Trigonal HfTiFe4 from first principles

The starting structure is Materials Project mp-1224401.

VASP relaxed the atoms and the lattice in PBE, with PBE PAW potentials (Ti_pv, Fe_pv, Hf_pv), a 520 eV cutoff, Gaussian smearing of 0.1 eV and 6×6×4 k-points along the computed cell's own vectors. The spins are collinear and spin–orbit coupling is left out, so no moment has an orbital part. An atom's moment is the part within a sphere round it, so the atoms' moments needn't add up to the cell's. In a test, such moments on V to Ni lay typically 0.2 to 0.4 μB from measured ordered moments. In a test, a search of spin orders like the one below ended with antiparallel spins for three in four known antiferromagnets, and with parallel ones for seven in eight ferromagnets.

Computing times, on virtual CPUs of a shared Intel Xeon server
Method | k-points | Work | Runs | Total CPU time
PBE (VASP) | 6×6×4 | 1 cell of 12 atoms, relaxed | 7 | 20 h
A total includes any relaxation, mostly from another method's geometry, and further runs for band edges, spin states, other properties or references, whose cells and meshes can differ.

The PBE formation energy is against the pure elements, each relaxed by the same method, and has no fitted corrections. In a test on known compounds, such values lay typically 0.05 eV per atom from measured enthalpies, and over 0.18 in one case of ten. It doesn't show whether the crystal is stable against other compounds.

Net spin moment of the 12-atom cell: PBE gives 11.37 μB
Formation energy: PBE gives −0.306 eV/atom
Volume: PBE gives 13.47 Å³ per atom

In PBE the state given has antiparallel spins that don't cancel, and no gap or one of under 0.1 eV. Its spins started with sizes of 3 μB on Fe. The crystal was first relaxed from a start with parallel spins, and two other patterns of signs were then tried at that geometry. The first state is the one given. The nearest other had antiparallel spins that cancel, and lay 18 meV per atom of Fe above it. An order that wasn't tried may lie lower. The relaxation kept the symmetry of the atoms and their starting spins. Any distortions of under 0.02 Å were then averaged out.

The crystal is trigonal (P-3m1). Its 12-atom cell in POSCAR format:
HfTiFe4
1.0
4.8648 0 0
-2.4324 4.213 0
0 0 7.8846
Ti Fe Hf
2 8 2
Direct
0.3333 0.6667 0.9456
0.6667 0.3333 0.0544
0 0 0.5
0 0 0
0.6625 0.8312 0.2447
0.1688 0.8312 0.2447
0.1688 0.3375 0.2447
0.3375 0.1688 0.7553
0.8312 0.1688 0.7553
0.8312 0.6625 0.7553
0.6667 0.3333 0.4302
0.3333 0.6667 0.5698

Spin moments in μB, in the same order of atoms:
PBE: −0.63 −0.63 1.74 1.64 1.80 1.80 1.80 1.80 1.80 1.80 −0.41 −0.41